Ag2CaSnO4 (P2/m)

This crystal was built from K2CaSnO4 (P2/m) by replacing K by Ag.

Method
We optimised the atoms and lattice with plane-wave r2SCAN in VASP, keeping the symmetry. We then ran the hybrid HSE06 (VASP) on the result. For comparison we relaxed it with PBEsol (VASP) and the machine-learned potential SevenNet-l3i5.

Computing times, on virtual CPUs of a shared Intel Xeon server
Method | k-points | One run
r2SCAN (VASP) | 7×12×7 | 3.7 min on 4 CPUs
PBEsol (VASP) | 7×12×7 | 2.8 min on 2 CPUs
r2SCAN+D3(BJ) (VASP) | 7×12×7 | 6.8 min on 2 CPUs
HSE06 (VASP) | 4×7×4 | 29 min on 16 CPUs
SevenNet-l3i5 | n/a | under 1 s on 1 CPU
One run is the wall time to compute the 8-atom cell from scratch, at fixed geometry with those k-points, plus any analysis of its bands, orbitals and charges, which differs between methods.

A machine-learned potential finds that this structure, once disturbed, distorts and gains at least 136 meV per atom. The density of states is a broadened average over interpolated bands, and can be 20% or more from the value at the Fermi level itself.

Structure
{"space_group": "P2/m (No. 10)", "abc_angstrom": [5.872, 3.245, 6.418], "angles": [90, 115.78, 90], "sites": [["O", "2m", 0.2987, 0, 0.6896], ["O", "2n", 0.2626, 0.5, 0.3021], ["Ag", "1a", 0, 0, 0], ["Ag", "1e", 0.5, 0.5, 0], ["Ca", "1f", 0, 0.5, 0.5], ["Sn", "1g", 0.5, 0, 0.5]]}

Stability
At 0 K, SevenNet-l3i5 finds it unstable against strain.

Properties
Property | Method and value
Band gap (eV) | r2SCAN gives 0.04, HSE06 gives 1.01, PBEsol gives 0.00
Formation energy (eV/atom) | r2SCAN gives −1.513, PBEsol gives −1.372, SevenNet-l3i5 gives −1.332
Volume per atom (Å³) | r2SCAN gives 13.76, PBEsol gives 13.54, SevenNet-l3i5 gives 14.26
Density of states at E_F (states/eV per atom) | PBEsol gives 0.31